Relaxed structures: BiTaO4

In BiTaO4, one Ta atom in 4 (site 1 of 2) was replaced by Ga or Gd. All runs used one cell of 24 atoms, in which the atoms and the lattice relaxed.

BiTaO4 (P-1), relaxed in PBEsol (our DFT code):
{"group": "P-1", "cell": {"a": 5.556, "b": 7.682, "c": 7.746, "alpha": 77.75, "beta": 89.97, "gamma": 86.67}, "sites": [["Bi", "2i", 0.2095, 0.8319, 0.3879], ["Bi", "2i", 0.2669, 0.8803, 0.8831], ["O", "2i", 0.0432, 0.1538, 0.8615], ["O", "2i", 0.0579, 0.1085, 0.3269], ["O", "2i", 0.062, 0.5471, 0.7849], ["O", "2i", 0.196, 0.33, 0.5512], ["O", "2i", 0.3478, 0.3201, 0.0539], ["O", "2i", 0.42, 0.5511, 0.2774], ["O", "2i", 0.4589, 0.8316, 0.6332], ["O", "2i", 0.4894, 0.8928, 0.1777], ["Ta", "2i", 0.256, 0.3259, 0.3076], ["Ta", "2i", 0.2767, 0.3434, 0.8066]]}

BiTaO4 (P-1), relaxed in SG4 (VASP):
{"group": "P-1", "cell": {"a": 5.559, "b": 7.684, "c": 7.745, "alpha": 77.67, "beta": 89.97, "gamma": 86.6}, "sites": [["Bi", "2i", 0.2088, 0.8305, 0.3893], ["Bi", "2i", 0.2668, 0.8803, 0.8841], ["O", "2i", 0.0433, 0.1536, 0.8619], ["O", "2i", 0.0582, 0.1079, 0.3273], ["O", "2i", 0.0628, 0.5475, 0.7844], ["O", "2i", 0.1964, 0.3295, 0.5512], ["O", "2i", 0.3478, 0.3199, 0.0538], ["O", "2i", 0.4189, 0.5511, 0.2775], ["O", "2i", 0.4578, 0.832, 0.6331], ["O", "2i", 0.4885, 0.8929, 0.1776], ["Ta", "2i", 0.2559, 0.3251, 0.3059], ["Ta", "2i", 0.2775, 0.3428, 0.8049]]}

BiTaO4 (P-1), relaxed in HISS (our DFT code):
{"group": "P-1", "cell": {"a": 5.576, "b": 7.667, "c": 7.777, "alpha": 102.69, "beta": 90.22, "gamma": 93.74}, "sites": [["Bi", "2i", 0.2143, 0.1636, 0.3813], ["Bi", "2i", 0.2705, 0.1172, 0.8751], ["O", "2i", 0.0471, 0.8496, 0.8483], ["O", "2i", 0.0549, 0.458, 0.7788], ["O", "2i", 0.0664, 0.8931, 0.3281], ["O", "2i", 0.2155, 0.6699, 0.5473], ["O", "2i", 0.3359, 0.6881, 0.0521], ["O", "2i", 0.4281, 0.454, 0.2655], ["O", "2i", 0.4536, 0.1656, 0.6389], ["O", "2i", 0.4895, 0.105, 0.1804], ["Ta", "2i", 0.2594, 0.6746, 0.3072], ["Ta", "2i", 0.275, 0.658, 0.8055]]}

BiTaO4 (P-1), relaxed in rev-vdW-DF2 (CP2K):
{"group": "P-1", "cell": {"a": 5.641, "b": 7.728, "c": 7.783, "alpha": 77.15, "beta": 89.95, "gamma": 86.71}, "sites": [["Bi", "2i", 0.2126, 0.8306, 0.3932], ["Bi", "2i", 0.264, 0.8755, 0.8899], ["O", "2i", 0.0444, 0.1541, 0.8611], ["O", "2i", 0.0559, 0.542, 0.7814], ["O", "2i", 0.0599, 0.1127, 0.3275], ["O", "2i", 0.2034, 0.3314, 0.5492], ["O", "2i", 0.3404, 0.3246, 0.0515], ["O", "2i", 0.427, 0.5483, 0.2759], ["O", "2i", 0.4632, 0.8313, 0.6346], ["O", "2i", 0.4921, 0.8899, 0.1763], ["Ta", "2i", 0.2582, 0.3277, 0.3064], ["Ta", "2i", 0.2747, 0.3435, 0.8051]]}

Ga substituting for Ta (site 1 of 2) in BiTaO4 (P-1), 1 in 4, relaxed in PBEsol (our DFT code):
24
Lattice="5.381 0.0497 0.0093 -0.3664 7.5965 0.1897 -0.008 -1.4736 7.4851" pbc="T T T"
O 1.645 5.173 0.574
O 5.156 1.113 1.014
Bi 3.693 6.423 1.185
O 2.645 0.552 1.322
Ta 3.753 2.454 1.503
O 4.753 4.017 1.623
O 2.022 2.962 2.215
Ga 1.043 4.605 2.456
O -0.088 6.265 2.791
Bi 1.099 0.775 2.885
O 2.669 5.646 3.093
O 4.305 1.909 3.384
O 0.416 4.215 4.304
Bi 4.04 5.442 4.695
O 2.454 0.471 4.766
O 5.025 -0.189 5.1
Ta 3.94 1.53 5.228
O 2.996 3.302 5.317
O 0.324 2.112 6.039
O 2.402 5.571 6.135
Ta 1.277 3.777 6.211
O -0.174 5.069 6.596
Bi 1.413 -0.323 6.667
O 3.272 1.199 7.103

Ga substituting for Ta (site 1 of 2) in BiTaO4 (P-1), 1 in 4, relaxed in SG4 (VASP):
24
Lattice="5.3838 0.047 0.0086 -0.3705 7.5964 0.1926 -0.0083 -1.4708 7.4855" pbc="T T T"
O 1.643 5.178 0.578
O 5.159 1.111 1.01
Bi 3.691 6.417 1.184
O 2.646 0.551 1.323
Ta 3.752 2.446 1.506
O 4.748 4.02 1.623
O 2.015 2.957 2.214
Ga 1.038 4.604 2.455
O -0.099 6.264 2.805
Bi 1.097 0.781 2.891
O 2.664 5.645 3.093
O 4.307 1.907 3.382
O 0.418 4.21 4.308
Bi 4.042 5.44 4.691
O 2.453 0.471 4.764
O 5.027 -0.188 5.102
Ta 3.945 1.529 5.235
O 3.003 3.306 5.315
O 0.328 2.11 6.043
O 2.402 5.574 6.138
Ta 1.279 3.784 6.207
O -0.177 5.073 6.596
Bi 1.412 -0.32 6.671
O 3.269 1.204 7.103

Ga substituting for Ta (site 1 of 2) in BiTaO4 (P-1), 1 in 4, relaxed in r2SCAN (our DFT code):
24
Lattice="5.4151 0.0645 -0.0147 -0.3484 7.5741 0.1345 -0.0451 -1.5273 7.5557" pbc="T T T"
O 1.67 5.121 0.504
O 5.166 1.102 1.024
Bi 3.794 6.445 1.168
O 2.647 0.579 1.311
Ta 3.766 2.471 1.474
O 4.815 3.987 1.609
O 2.06 3.022 2.185
Ga 1.062 4.623 2.437
O 0.082 6.295 2.599
Bi 1.119 0.769 2.855
O 2.776 5.629 3.116
O 4.247 1.858 3.386
O 0.384 4.257 4.292
O 2.422 0.413 4.819
Bi 3.994 5.324 4.773
O 5.005 -0.28 5.095
Ta 3.936 1.452 5.207
O 2.986 3.245 5.343
O 0.287 2.06 6.015
O 2.354 5.517 6.159
Ta 1.245 3.709 6.258
O -0.253 4.94 6.642
Bi 1.414 -0.332 6.702
O 3.283 1.126 7.132

Ga substituting for Ta (site 1 of 2) in BiTaO4 (P-1), 1 in 4, relaxed in HSE06 (our DFT code):
24
Lattice="5.4143 0.0738 -0.0218 -0.3354 7.5599 0.1409 -0.0577 -1.5194 7.5812" pbc="T T T"
O 1.686 5.096 0.483
O 5.161 1.109 1.05
Bi 3.822 6.436 1.207
O 2.653 0.602 1.316
Ta 3.76 2.471 1.47
O 4.811 3.984 1.608
O 2.063 3.032 2.196
Ga 1.052 4.608 2.454
O 0.16 6.299 2.536
Bi 1.127 0.773 2.826
O 2.841 5.614 3.169
O 4.231 1.865 3.401
O 0.347 4.294 4.317
Bi 3.976 5.311 4.841
O 2.407 0.439 4.851
O 4.981 -0.289 5.1
Ta 3.937 1.462 5.208
O 2.983 3.254 5.371
O 0.28 2.06 6.02
O 2.327 5.518 6.17
Ta 1.233 3.708 6.289
Bi 1.427 -0.296 6.69
O -0.292 4.902 6.676
O 3.281 1.118 7.153

Ga substituting for Ta (site 1 of 2) in BiTaO4 (P-1), 1 in 4, relaxed in rev-vdW-DF2 (CP2K):
24
Lattice="5.4765 0.0695 0.0076 -0.3458 7.6886 0.1291 -0.0153 -1.5533 7.5528" pbc="T T T"
O 1.672 5.195 0.498
O 5.266 1.156 1.021
Bi 3.773 6.471 1.084
O 2.727 0.579 1.32
Ta 3.845 2.479 1.506
O 4.851 4.034 1.629
O 2.109 2.996 2.191
Ga 1.085 4.638 2.416
O -0.049 6.323 2.71
Bi 1.136 0.76 2.916
O 2.685 5.749 3.035
O 4.363 1.92 3.415
O 0.495 4.238 4.293
Bi 4.108 5.51 4.674
O 2.529 0.432 4.808
O 5.128 -0.169 5.134
Ta 3.991 1.525 5.262
O 2.994 3.243 5.361
O 0.268 2.15 6.049
Ta 1.283 3.77 6.205
O 2.439 5.566 6.19
O -0.133 5.096 6.629
Bi 1.426 -0.361 6.76
O 3.396 1.159 7.167

Gd substituting for Ta (site 1 of 2) in BiTaO4 (P-1), 1 in 4, spin-polarized, relaxed in PBEsol (our DFT code):
24
Lattice="5.4244 0.0924 0.013 -0.3085 7.9716 0.2857 -0.0154 -1.4628 7.5428" pbc="T T T"
O 1.715 5.527 0.54
O 5.366 1.276 1.04
O 2.792 0.516 1.293
Bi 3.742 6.726 1.29
Ta 3.884 2.484 1.481
O 4.581 4.209 1.606
O 2.154 2.789 2.295
Gd 1.105 4.683 2.539
Bi 1.185 0.75 2.918
O -0.174 6.685 2.966
O 2.771 6.059 3.264
O 4.541 2.078 3.456
O 0.158 4.539 4.562
O 2.605 0.579 4.805
Bi 4.139 6.158 4.868
O 5.169 0.065 5.22
Ta 3.955 1.811 5.285
O 2.802 3.383 5.367
O 0.207 2.451 6.197
O 2.483 5.872 6.167
Ta 1.211 4.067 6.256
Bi 1.495 -0.351 6.735
O -0.064 5.605 6.773
O 3.381 1.253 7.174

Gd substituting for Ta (site 1 of 2) in BiTaO4 (P-1), 1 in 4, spin-polarized, relaxed in r2SCAN (our DFT code):
24
Lattice="5.444 0.1011 0.0151 -0.2976 8.0228 0.2579 -0.0144 -1.4996 7.5746" pbc="T T T"
O 1.722 5.585 0.502
O 5.379 1.261 1.064
O 2.803 0.493 1.317
Bi 3.778 6.797 1.299
Ta 3.904 2.494 1.481
O 4.621 4.193 1.631
O 2.16 2.803 2.262
Gd 1.137 4.722 2.518
Bi 1.19 0.764 2.915
O -0.153 6.743 2.961
O 2.829 6.093 3.255
O 4.524 2.057 3.482
O 0.164 4.572 4.545
O 2.605 0.564 4.847
Bi 4.183 6.198 4.861
O 5.184 0.048 5.251
Ta 3.953 1.799 5.306
O 2.796 3.365 5.383
O 2.525 5.902 6.137
O 0.18 2.491 6.205
Ta 1.212 4.076 6.26
Bi 1.501 -0.397 6.736
O -0.034 5.646 6.747
O 3.422 1.224 7.209

Gd substituting for Ta (site 1 of 2) in BiTaO4 (P-1), 1 in 4, spin-polarized, relaxed in HSE06 (our DFT code):
24
Lattice="5.4636 0.066 0.0062 -0.351 8.0442 0.2028 -0.0165 -1.5576 7.6288" pbc="T T T"
O 1.599 5.644 0.408
O 5.275 1.066 1.136
Bi 3.873 6.978 1.312
O 2.745 0.456 1.406
Ta 3.87 2.445 1.498
O 4.699 4.063 1.625
O 2.124 2.854 2.157
Gd 1.16 4.805 2.445
Bi 1.169 0.802 2.945
O -0.091 6.808 2.942
O 2.938 6.052 3.251
O 4.369 1.966 3.511
O 0.178 4.597 4.483
O 2.545 0.453 4.913
Bi 4.199 6.13 4.86
O 5.182 -0.037 5.257
Ta 3.931 1.71 5.342
O 2.757 3.249 5.455
O 2.482 5.863 6.088
O 0.099 2.491 6.158
Ta 1.171 4.053 6.235
Bi 1.578 -0.473 6.697
O -0.139 5.607 6.682
O 3.439 1.049 7.246

Gd substituting for Ta (site 1 of 2) in BiTaO4 (P-1), 1 in 4, spin-polarized, relaxed in HISS (our DFT code):
24
Lattice="5.4434 0.0622 -0.002 -0.3546 7.9716 0.1995 -0.0269 -1.5475 7.6213" pbc="T T T"
O 1.575 5.588 0.401
O 5.244 1.036 1.145
Bi 3.884 6.921 1.308
O 2.738 0.442 1.425
Ta 3.848 2.422 1.491
O 4.677 4.033 1.614
O 2.104 2.839 2.098
Gd 1.153 4.78 2.451
Bi 1.174 0.789 2.93
O -0.075 6.761 2.915
O 2.951 5.991 3.273
O 4.311 1.949 3.494
O 0.156 4.568 4.485
O 2.524 0.43 4.915
Bi 4.157 6.053 4.874
O 5.147 -0.061 5.218
Ta 3.917 1.69 5.324
O 2.744 3.222 5.454
O 0.102 2.444 6.131
O 2.44 5.812 6.079
Ta 1.157 4.023 6.234
Bi 1.572 -0.445 6.677
O -0.186 5.538 6.672
O 3.429 1.01 7.221
